Computed properties of MgRh2Si (P4/mmm)

The starting structure is a calculated one from the Open Quantum Materials Database.

We optimised the atoms and lattice with plane-wave r2SCAN in our DFT code, keeping the symmetry. For comparison we relaxed it with PBEsol (our DFT code).

Computing times, on virtual CPUs of a shared AMD EPYC server
Method | k-points | One run
r2SCAN (our DFT code) | 13×13×6 | 37 s on 1 CPU
PBEsol (our DFT code) | 13×13×6 | 20 s on 1 CPU
rSCAN (GPAW) | 13×13×6 | not given
HSE06 (our DFT code) | 11×11×5 | 60 s on 2 CPUs
HSE12s (our DFT code) | 11×11×5 | 60 s on 2 CPUs
PBEsol+DMFT (w2dynamics) | 20×20×10 | not given
One run is the wall time to compute the 4-atom cell from scratch, at fixed geometry with those k-points, plus any analysis of its bands, orbitals and charges, which differs between methods. DMFT's k-points and times are for primitive cells, which can have fewer atoms, and one run covers its bands and all the iterations of its loop.

The plasma energy is the unscreened one, from the bands' slopes on the Fermi surface, which was sampled on a fine grid of its own, and not on the k-mesh. It is not the plasmon's energy, which is shifted by transitions between bands. Among metals that have been measured, Drude fits to optical data mostly come within 10% of such values for simple and noble metals. They are up to about 40% lower for transition metals and their compounds, and lower still for strongly correlated ones. The mean over directions is a root mean square. The product ρλ of resistivity and mean free path follows from the Fermi surface alone, which was sampled on a fine grid of its own, and not on the k-mesh. It assumes one mean free path λ for all electrons, and gives neither ρ nor λ by itself. The smaller it is, the less resistivity a thin film's or wire's surfaces add. As a guide to real films it is rough: among metals that have been measured, fits to resistivity against thickness match it for some, and are larger for most, at times tenfold. The mean over directions is a harmonic one, and can be far from the value in any one direction: here the values in the basal plane and along c differ by a factor of up to 2.0.

Tetragonal, P4/mmm (No. 123), with a = 2.926 Å, c = 6.371 Å
Mg 1a (0, 0, 0)
Si 1b (0, 0, 1/2)
Rh 2h (1/2, 1/2, 0.283)

Method | Formation energy (eV/atom) | Volume per atom (Å³) | Drude plasma energy (mean over directions), in eV | Resistivity times mean free path, ρλ (mean over directions), in 10⁻¹⁶ Ω m²
r2SCAN | −0.790 | 13.64 | 4.89 | 14.5
PBEsol | −0.789 | 13.59 | 4.95 | 13.7

It has no band gap in r2SCAN, and the states at the Fermi level are mainly Rh d. It has none in HSE06 or HSE12s either. Local-orbital optB88-vdW in the program CP2K has no result, as it failed a test of convergence. Dynamical mean-field theory (PBEsol+DMFT in w2dynamics; U = 4.5 eV and J = 0.67 eV on Rh d) describes the paramagnet at 600 K. Such results depend on U and J. The paramagnet is a Fermi liquid. It has a mass enhancement of 1.1 and no large unscreened d moment.

At 0 K, PBEsol finds an imaginary vibration in a supercell of 128 atoms, which may only come from too few k-points, though PBEsol in the program Quantum ESPRESSO finds no imaginary vibration at the zone centre.